Relaxed structures: MnNi2S6

Sheets with different numbers of layers were taken from layered MnNi2S6, stacked as in the bulk. Each sheet stands free in vacuum, and its atoms and in-plane lattice relaxed.

MnNi2S6 (C2/m), spin-polarized, relaxed in rVV10:
{"group": "C2/m", "cell": {"a": 10.96, "b": 3.38, "c": 9.583, "beta": 115.53}, "sites": [["Mn", "2a", 0, 0, 0], ["Ni", "4i", 0.1675, 0.5, 0.3339], ["S", "4i", 0.0098, 0, 0.2485], ["S", "4i", 0.1642, 0.5, 0.0911], ["S", "4i", 0.178, 0.5, 0.576]]}

A sheet of MnNi2S6 (C2/m), 1 layer, spin-polarized, relaxed in r2SCAN+rVV10:
9
Lattice="8.735 -0.0002 0 -0.6287 3.2541 0 0 0 15.5686" pbc="T T F"
S 0.655 1.814 6.489
S 6.18 2.882 6.54
S 3.745 0.724 6.611
Mn 0 0 7.784
Ni 5.611 1.084 7.784
Ni 2.496 2.17 7.784
S 1.927 0.372 9.029
S 4.361 2.53 8.958
S 7.451 1.44 9.08

A sheet of MnNi2S6 (C2/m), 1 layer, spin-polarized, relaxed in rVV10:
9
Lattice="8.8616 -0.0008 0 -0.638 3.3025 0 0 0 15.5686" pbc="T T F"
S 0.648 1.838 6.478
S 6.286 2.927 6.529
S 3.799 0.734 6.591
Mn 0 0 7.784
Ni 5.695 1.1 7.787
Ni 2.528 2.201 7.782
S 1.938 0.374 9.04
S 4.425 2.568 8.977
S 7.575 1.463 9.091

A sheet of MnNi2S6 (C2/m), 2 layers, spin-polarized, relaxed in r2SCAN+rVV10:
18
Lattice="8.743 0.0002 0 -0.6291 3.2564 0 0 0 20.9828" pbc="T T F"
S 0.701 1.824 6.395
S 3.792 0.733 6.52
S 6.23 2.893 6.451
Mn 0.046 0.009 7.692
Ni 5.658 1.093 7.694
Ni 2.543 2.18 7.693
S 1.975 0.381 8.936
S 4.409 2.541 8.867
S 7.501 1.449 8.981
S 0.121 0.023 12.002
S 5.647 1.091 12.047
S 2.584 2.188 12.116
Ni 1.964 0.379 13.289
Mn 7.576 1.464 13.291
Ni 4.45 2.549 13.29
S 3.83 0.74 14.463
S 0.763 1.836 14.532
S 6.291 2.904 14.587

A sheet of MnNi2S6 (C2/m), 2 layers, spin-polarized, relaxed in rVV10:
18
Lattice="8.8751 0.0001 0 -0.6387 3.3058 0 0 0 20.9828" pbc="T T F"
S 0.69 1.848 6.411
S 3.842 0.742 6.53
S 6.335 2.938 6.469
Mn 0.042 0.008 7.721
Ni 5.74 1.109 7.726
Ni 2.57 2.211 7.721
S 4.468 2.578 8.916
S 1.98 0.383 8.977
S 7.624 1.473 9.016
S 0.113 0.022 11.967
S 5.757 1.112 12.006
S 2.63 2.223 12.067
Ni 1.997 0.386 13.257
Mn 7.695 1.487 13.262
Ni 4.528 2.589 13.262
S 3.895 0.753 14.453
S 0.764 1.862 14.513
S 6.409 2.953 14.571
